Relaxed structures from a DFT study of Y on Zn's site in ZnInGaO4 (R3m); ordered model

They can include metastable forms, forms that only their symmetry keeps from distorting, and reference structures, such as a clean host or a free molecule. Many lattices were held, and may come from another functional.

A supercell with the defect (9 Ga, 9 In, 36 O, 1 Y and 8 Zn atoms, charge +1), relaxed in r2SCAN:
63
Lattice="-4.9757 -8.6182 0 -9.9514 0 0 3.3171 -3.8303 -8.603" pbc="T T T"
Zn -1.649 -6.696 -8.601
O -8.305 -10.539 -8.062
O -4.963 -10.537 -8.054
O -6.632 -7.646 -8.054
O -1.659 -10.39 -8.025
O -3.31 -7.656 -8.04
O -0.007 -7.659 -8.037
O -4.851 -4.858 -8.025
O 1.533 -4.859 -8.024
O -1.661 -4.793 -8.037
O -6.64 -3.835 -6.213
Ga -8.298 -10.537 -6.082
Ga -4.98 -10.542 -6.085
O -9.943 -9.572 -6.08
O -6.641 -9.58 -6.106
O -3.324 -9.576 -6.058
Ga -9.954 -7.661 -6.059
Ga -6.643 -7.661 -6.086
Ga -3.308 -7.656 -6.082
O -8.3 -6.711 -6.081
O -4.978 -6.71 -6.058
O -1.652 -6.7 -6.102
Ga -1.659 -4.791 -6.059
O -3.308 -3.826 -6.08
O -0.01 -3.834 -6.08
Ga -11.604 -10.496 -6.044
Ga -8.334 -4.812 -6.024
Ga -4.939 -4.803 -6.043
O -9.956 -7.662 -4.108
O -6.658 -7.656 -4.144
O -3.29 -7.645 -4.142
O -8.272 -4.776 -4.106
O -1.662 -4.792 -4.108
O -4.998 -4.749 -4.128
O -6.612 -1.955 -4.128
O -3.337 -1.927 -4.129
O -0.007 -1.938 -4.143
In -13.251 -9.587 -3.156
In -4.976 -6.683 -3.156
In -6.656 -9.588 -3.141
In -9.946 -9.576 -3.039
In -11.606 -6.701 -3.036
In -8.295 -6.706 -3.043
In -9.955 -3.831 -3.043
In -6.633 -3.83 -2.992
In -3.314 -3.826 -3.039
O -4.971 -8.615 -2.134
O -11.63 -8.631 -2.001
O -8.269 -8.622 -1.991
O -6.616 -5.768 -1.992
O -3.338 -5.757 -2.001
O -9.942 -5.74 -1.975
O -4.969 -2.869 -1.97
O -1.65 -2.851 -1.991
O -8.302 -2.846 -1.992
Zn -11.542 -8.612 -0.037
Zn -8.359 -8.615 -0.028
Y -4.982 -8.622 -0.011
Zn -9.952 -5.744 -0.006
Zn -6.671 -5.693 -0.032
Zn -3.28 -5.688 -0.038
Zn -8.266 -2.93 -0.032
Zn -1.691 -2.93 -0.029

A supercell with the defect (25 Ga, 25 In, 100 O, 1 Y and 24 Zn atoms, charge +1), relaxed in r2SCAN:
175
Lattice="-8.2929 -4.7879 8.603 0 9.5758 8.603 -8.2929 4.7879 -8.603" pbc="T T T"
O -8.294 4.787 -6.206
Ga -9.995 3.805 -6.026
Ga -6.592 3.805 -6.027
Ga -8.293 6.753 -6.027
O -9.933 3.841 -4.11
O -6.654 3.841 -4.11
O -8.293 6.68 -4.11
In -13.267 1.916 -3.044
In -9.951 1.91 -3.038
In -6.636 1.91 -3.038
In -3.32 1.916 -3.044
In -11.615 4.791 -3.038
In -8.293 4.788 -2.987
In -4.972 4.791 -3.038
In -9.957 7.662 -3.038
In -6.63 7.662 -3.038
In -8.293 10.53 -3.044
O -11.609 2.873 -1.981
O -8.293 2.865 -1.972
O -4.978 2.873 -1.981
O -9.959 5.749 -1.972
O -6.628 5.749 -1.973
O -8.293 8.616 -1.981
Zn -9.935 0.006 -0.013
Zn -6.651 0.006 -0.013
Zn -11.607 2.875 -0.004
Zn -8.293 2.872 0.003
Zn -4.98 2.875 -0.005
Zn -9.952 5.745 0.003
Zn -6.634 5.745 0.003
Zn -3.331 5.756 -0.013
Zn -8.293 8.614 -0.005
Zn -4.973 8.6 -0.013
O -13.284 1.906 0.552
O -9.954 1.915 0.556
O -6.633 1.915 0.556
O -3.303 1.906 0.551
O -11.612 4.786 0.556
O -8.293 4.788 0.555
O -4.975 4.786 0.556
O -9.951 7.662 0.556
O -6.636 7.662 0.556
O -8.293 10.551 0.551
Ga -11.598 -0.959 2.534
Ga -8.293 -0.951 2.512
Ga -4.989 -0.959 2.534
O -13.255 0.004 2.527
O -9.949 0.003 2.511
O -6.637 0.003 2.511
O -3.332 0.004 2.528
Ga -13.266 1.917 2.538
Ga -9.952 1.916 2.529
Ga -6.635 1.916 2.529
Ga -3.321 1.917 2.538
O -14.917 2.882 2.527
O -11.614 2.87 2.504
O -8.293 2.872 2.508
O -4.973 2.87 2.504
O -1.67 2.883 2.527
Ga -14.922 4.799 2.534
Ga -11.609 4.787 2.529
Ga -8.293 4.788 2.528
Ga -4.977 4.787 2.529
Ga -1.664 4.799 2.534
O -13.265 5.746 2.511
O -9.952 5.745 2.508
O -6.634 5.746 2.508
O -3.322 5.746 2.511
Ga -13.263 7.657 2.512
Ga -9.951 7.66 2.529
Ga -6.636 7.66 2.529
Ga -3.323 7.657 2.512
O -11.609 8.614 2.511
O -8.293 8.622 2.504
O -4.978 8.614 2.511
Ga -11.618 10.523 2.534
Ga -8.293 10.529 2.538
Ga -4.969 10.523 2.534
O -9.955 11.476 2.527
O -6.631 11.476 2.527
O -11.609 -0.96 4.488
O -4.978 -0.96 4.488
O -8.293 -0.929 4.467
O -13.271 1.914 4.49
O -9.954 1.917 4.481
O -6.632 1.917 4.481
O -3.316 1.914 4.49
O -14.929 4.79 4.488
O -11.61 4.784 4.481
O -8.293 4.788 4.478
O -4.977 4.784 4.481
O -1.658 4.79 4.488
O -13.244 7.646 4.467
O -3.343 7.646 4.467
O -9.949 7.661 4.48
O -6.638 7.661 4.48
O -11.613 10.533 4.488
O -8.293 10.535 4.49
O -4.974 10.533 4.488
In -8.293 -2.848 5.445
In -14.906 8.605 5.445
In -1.681 8.605 5.444
In -8.293 2.873 5.549
In -9.951 5.745 5.549
In -6.635 5.745 5.549
In -9.953 0.006 5.556
In -6.634 0.006 5.556
In -11.608 2.874 5.556
In -4.978 2.874 5.556
In -13.264 5.741 5.556
In -3.322 5.741 5.556
In -11.605 8.616 5.556
In -8.293 8.615 5.556
In -4.982 8.616 5.556
O -9.934 -1.932 6.607
O -6.653 -1.932 6.607
O -11.608 0.957 6.62
O -8.293 0.956 6.619
O -4.979 0.957 6.62
O -13.268 3.832 6.62
O -9.95 3.831 6.612
O -6.636 3.831 6.612
O -3.319 3.832 6.62
O -14.933 6.727 6.607
O -11.612 6.703 6.619
O -8.293 6.701 6.612
O -4.975 6.703 6.619
O -1.654 6.727 6.607
O -13.292 9.568 6.607
O -9.953 9.573 6.62
O -6.633 9.573 6.62
O -3.295 9.568 6.607
Zn -9.997 -1.84 8.572
Zn -6.59 -1.84 8.572
Zn -8.293 0.966 8.59
Zn -4.962 0.968 8.59
Zn -9.951 3.831 8.576
Zn -6.636 3.831 8.576
Zn -3.32 3.812 8.59
Zn -14.885 6.626 8.572
Zn -1.702 6.626 8.572
Zn -11.603 6.698 8.59
Zn -8.293 6.702 8.576
Zn -4.984 6.698 8.589
Zn -13.181 9.577 8.572
Zn -3.406 9.577 8.572
O -8.293 -2.724 9.183
O -9.962 0.03 9.161
O -6.625 0.03 9.161
O -11.604 2.876 9.153
O -8.293 2.882 9.151
O -4.983 2.876 9.153
O -13.247 5.722 9.161
O -9.944 5.741 9.151
O -6.643 5.741 9.151
O -3.339 5.721 9.161
O -14.799 8.543 9.183
O -1.789 8.543 9.184
O -11.579 8.611 9.161
O -8.293 8.61 9.153
O -5.008 8.611 9.161
O -8.293 0.951 11.1
Ga -8.293 2.867 11.106
O -9.956 3.828 11.131
O -6.631 3.828 11.131
Ga -9.957 5.748 11.106
Ga -6.63 5.748 11.106
O -11.616 6.706 11.1
O -8.293 6.707 11.131
O -4.97 6.706 11.1
O -8.293 2.846 13.054
O -9.975 5.758 13.054
O -6.612 5.758 13.054
O -8.293 4.788 15.073
Y -8.294 4.787 17.201

A supercell with the defect (9 Ga, 9 In, 36 O, 1 Y and 8 Zn atoms, charge +1), relaxed in HSE06:
63
Lattice="-4.9688 -8.6062 0 -9.9376 0 0 3.3125 -3.825 -8.6122" pbc="T T T"
O -8.294 -10.525 -8.066
O -4.958 -10.524 -8.057
O -6.625 -7.636 -8.058
O -1.657 -10.387 -8.033
O -3.307 -7.646 -8.044
O -0.008 -7.649 -8.041
O -4.855 -4.847 -8.033
O -1.66 -4.787 -8.042
O 1.538 -4.849 -8.032
O -6.631 -3.83 -6.221
Ga -8.287 -10.523 -6.088
Ga -4.974 -10.527 -6.09
O -9.931 -9.559 -6.084
O -6.633 -9.568 -6.107
O -3.32 -9.563 -6.067
Ga -9.941 -7.65 -6.066
Ga -6.634 -7.651 -6.09
Ga -3.305 -7.646 -6.086
O -8.289 -6.702 -6.084
O -4.972 -6.7 -6.067
O -1.652 -6.692 -6.1
Ga -1.658 -4.785 -6.066
O -3.306 -3.822 -6.083
O -0.01 -3.829 -6.083
Ga -11.589 -10.48 -6.046
Ga -8.324 -4.806 -6.029
Ga -4.932 -4.798 -6.046
O -9.942 -7.653 -4.114
O -6.645 -7.646 -4.146
O -3.293 -7.639 -4.145
O -8.262 -4.77 -4.114
O -1.661 -4.784 -4.113
O -4.992 -4.748 -4.132
O -6.608 -1.95 -4.133
O -3.332 -1.924 -4.134
O -0.007 -1.932 -4.146
In -13.235 -9.573 -3.155
In -4.971 -6.676 -3.155
In -9.933 -9.563 -3.052
In -6.646 -9.575 -3.147
In -11.591 -6.692 -3.052
In -8.284 -6.698 -3.055
In -9.942 -3.826 -3.055
In -3.311 -3.822 -3.052
In -6.625 -3.825 -3.007
O -4.967 -8.605 -2.129
O -11.612 -8.618 -2.017
O -8.261 -8.61 -2.007
O -6.61 -5.757 -2.007
O -9.93 -5.733 -1.995
O -3.332 -5.747 -2.017
O -4.963 -2.866 -1.99
O -8.291 -2.846 -2.007
O -1.649 -2.849 -2.007
Zn -11.529 -8.602 -0.046
Zn -8.347 -8.604 -0.037
Zn -9.939 -5.737 -0.016
Zn -6.661 -5.687 -0.038
Zn -3.278 -5.682 -0.046
Zn -8.256 -2.925 -0.038
Zn -4.962 -2.863 -0.009
Zn -1.689 -2.926 -0.037
Y -0.007 -0.004 -0.007

A supercell with the defect (9 Ga, 9 In, 36 O, 1 Y and 8 Zn atoms, charge +1), relaxed in PBEsol:
63
Lattice="-4.9748 -8.6167 0 -9.9497 0 0 3.3166 -3.8296 -8.5971" pbc="T T T"
O -8.303 -10.537 -8.061
O -4.965 -10.535 -8.053
O -6.632 -7.647 -8.053
O -1.66 -10.394 -8.026
O -3.311 -7.655 -8.041
O -0.008 -7.659 -8.038
O -4.856 -4.855 -8.026
O 1.535 -4.857 -8.025
O -1.663 -4.792 -8.038
O -6.64 -3.835 -6.216
Ga -8.297 -10.536 -6.081
Ga -4.98 -10.54 -6.083
O -9.942 -9.571 -6.081
O -6.641 -9.58 -6.105
O -3.324 -9.575 -6.058
Ga -9.953 -7.66 -6.059
Ga -6.643 -7.66 -6.084
Ga -3.309 -7.656 -6.081
O -8.3 -6.71 -6.082
O -4.978 -6.709 -6.058
O -1.653 -6.7 -6.105
Ga -1.66 -4.791 -6.059
O -3.309 -3.827 -6.081
O -0.011 -3.834 -6.081
Ga -11.603 -10.494 -6.04
Ga -8.333 -4.812 -6.022
Ga -4.939 -4.802 -6.04
O -9.956 -7.662 -4.107
O -6.657 -7.655 -4.141
O -3.292 -7.645 -4.14
O -8.272 -4.776 -4.104
O -1.663 -4.792 -4.106
O -4.999 -4.749 -4.124
O -6.612 -1.955 -4.124
O -3.339 -1.928 -4.127
O -0.008 -1.938 -4.14
In -13.251 -9.585 -3.152
In -4.976 -6.683 -3.152
In -6.655 -9.587 -3.139
In -9.946 -9.574 -3.038
In -11.605 -6.7 -3.036
In -8.295 -6.706 -3.043
In -9.955 -3.831 -3.043
In -6.634 -3.831 -2.99
In -3.315 -3.827 -3.037
O -4.971 -8.615 -2.129
O -11.629 -8.63 -2.002
O -8.269 -8.621 -1.992
O -6.616 -5.768 -1.993
O -3.338 -5.756 -2.002
O -9.942 -5.74 -1.977
O -4.969 -2.869 -1.971
O -1.651 -2.851 -1.992
O -8.303 -2.846 -1.993
Zn -11.545 -8.61 -0.04
Zn -8.357 -8.613 -0.031
Zn -9.951 -5.744 -0.01
Zn -6.671 -5.695 -0.034
Zn -3.281 -5.691 -0.04
Zn -8.268 -2.928 -0.035
Zn -4.966 -2.866 -0.001
Zn -1.689 -2.929 -0.032
Y -0.008 -0.004 -0.011
